Relaxed structures: TiSiO4

In TiSiO4, a fraction x of the Ti atoms was replaced by Zr. Every composition used one cell of 12 atoms with 2 of these sites, and the atoms and the lattice relaxed.

ZrTiSi2O8 (P-4m2), relaxed in PBEsol (VASP):
{"group": "P-4m2", "cell": {"a": 5.704, "c": 8.103}, "sites": [["O", "4j", 0, 0.2698, 0.3549], ["O", "4k", 0.2363, 0.5, 0.1231], ["Si", "2g", 0, 0.5, 0.2373], ["Ti", "1b", 0.5, 0.5, 0], ["Zr", "1d", 0, 0, 0.5]]}

ZrSiO4 (I-4m2), relaxed in PBEsol (VASP):
{"group": "I-4m2", "cell": {"a": 5.834, "c": 8.253}, "sites": [["O", "8i", 0, 0.272, 0.364], ["Si", "2c", 0, 0.5, 0.25], ["Zr", "2b", 0, 0, 0.5]]}
